Relaxed structures: W2MoO9

In W2MoO9, every O atom was replaced by S or Se. Each began in the structure of W2MoO9, and the atoms and the lattice relaxed within its symmetry.

W2MoO9 (P-3m1), unstable to distortion according to a learned potential, relaxed in AM05 (SIESTA):
{"group": "P-3m1", "cell": {"a": 5.384, "c": 6.593}, "sites": [["Mo", "1a", 0, 0, 0], ["O", "3f", 0, 0.5, 0.5], ["O", "6i", 0.1665, 0.333, 0.8337], ["W", "2d", "1/3", "2/3", 0.6672]]}

W2MoS9 (P-3m1), unstable to distortion according to a learned potential, relaxed in PBEsol (VASP):
{"group": "P-3m1", "cell": {"a": 6.552, "c": 8.043}, "sites": [["Mo", "1a", 0, 0, 0], ["S", "3f", 0, 0.5, 0.5], ["S", "6i", 0.1668, 0.3336, 0.8332], ["W", "2d", "1/3", "2/3", 0.6694]]}

W2MoS9 (P-3m1), unstable to distortion according to a learned potential, relaxed in AM05 (SIESTA):
{"group": "P-3m1", "cell": {"a": 6.564, "c": 8.061}, "sites": [["Mo", "1a", 0, 0, 0], ["S", "3f", 0, 0.5, 0.5], ["S", "6i", 0.1669, 0.3338, 0.833], ["W", "2d", "1/3", "2/3", 0.6693]]}

W2MoSe9 (P-3m1), unstable to distortion according to a learned potential, relaxed in PBEsol (VASP):
{"group": "P-3m1", "cell": {"a": 6.908, "c": 8.489}, "sites": [["Mo", "1a", 0, 0, 0], ["Se", "3f", 0, 0.5, 0.5], ["Se", "6i", 0.1667, 0.3335, 0.833], ["W", "2d", "1/3", "2/3", 0.6703]]}

W2MoSe9 (P-3m1), unstable to distortion according to a learned potential, relaxed in AM05 (SIESTA):
{"group": "P-3m1", "cell": {"a": 6.959, "c": 8.542}, "sites": [["Mo", "1a", 0, 0, 0], ["Se", "3f", 0, 0.5, 0.5], ["Se", "6i", 0.1668, 0.3337, 0.8327], ["W", "2d", "1/3", "2/3", 0.6702]]}
